Relaxed structures: V

In pure V, one V atom in 32 was replaced by Zr, Mo or W. All runs used one cell of 32 atoms, in which the atoms and the lattice relaxed.

Zr substituting for V in V (Im-3m), 1 in 32, relaxed in r2SCAN (VASP):
{"group": "Fm-3m", "cell": {"a": 12.019}, "sites": [["V", "4b", 0, 0, 0.5], ["V", "8c", 0.25, 0.25, 0.25], ["V", "24d", 0, 0.25, 0.25], ["V", "24e", 0, 0, 0.2532], ["V", "32f", 0.1239, 0.1239, 0.3761], ["V", "32f", 0.1303, 0.1303, 0.1303], ["Zr", "4a", 0, 0, 0]]}

Zr substituting for V in V (Im-3m), 1 in 32, relaxed in PBEsol (Quantum ESPRESSO):
{"group": "Fm-3m", "cell": {"a": 11.904}, "sites": [["V", "4b", 0, 0, 0.5], ["V", "8c", 0.25, 0.25, 0.25], ["V", "24d", 0, 0.25, 0.25], ["V", "24e", 0, 0, 0.2538], ["V", "32f", 0.1239, 0.1239, 0.3761], ["V", "32f", 0.13, 0.13, 0.13], ["Zr", "4a", 0, 0, 0]]}

Mo substituting for V in V (Im-3m), 1 in 32, relaxed in r2SCAN (VASP):
{"group": "Fm-3m", "cell": {"a": 11.962}, "sites": [["Mo", "4a", 0, 0, 0], ["V", "4b", 0, 0, 0.5], ["V", "8c", 0.25, 0.25, 0.25], ["V", "24d", 0, 0.25, 0.25], ["V", "24e", 0, 0, 0.2543], ["V", "32f", 0.1251, 0.1251, 0.3749], ["V", "32f", 0.1252, 0.1252, 0.1252]]}

Mo substituting for V in V (Im-3m), 1 in 32, relaxed in PBEsol (Quantum ESPRESSO):
{"group": "Fm-3m", "cell": {"a": 11.849}, "sites": [["Mo", "4a", 0, 0, 0], ["V", "4b", 0, 0, 0.5], ["V", "8c", 0.25, 0.25, 0.25], ["V", "24d", 0, 0.25, 0.25], ["V", "24e", 0, 0, 0.2539], ["V", "32f", 0.125, 0.125, 0.375], ["V", "32f", 0.1255, 0.1255, 0.1255]]}

W substituting for V in V (Im-3m), 1 in 32, relaxed in r2SCAN (VASP):
{"group": "Fm-3m", "cell": {"a": 11.968}, "sites": [["V", "4b", 0, 0, 0.5], ["V", "8c", 0.25, 0.25, 0.25], ["V", "24d", 0, 0.25, 0.25], ["V", "24e", 0, 0, 0.2527], ["V", "32f", 0.1247, 0.1247, 0.3753], ["V", "32f", 0.1261, 0.1261, 0.1261], ["W", "4a", 0, 0, 0]]}

W substituting for V in V (Im-3m), 1 in 32, relaxed in PBEsol (Quantum ESPRESSO):
{"group": "Fm-3m", "cell": {"a": 11.855}, "sites": [["V", "4b", 0, 0, 0.5], ["V", "8c", 0.25, 0.25, 0.25], ["V", "24d", 0, 0.25, 0.25], ["V", "24e", 0, 0, 0.2527], ["V", "32f", 0.1246, 0.1246, 0.3754], ["V", "32f", 0.1263, 0.1263, 0.1263], ["W", "4a", 0, 0, 0]]}
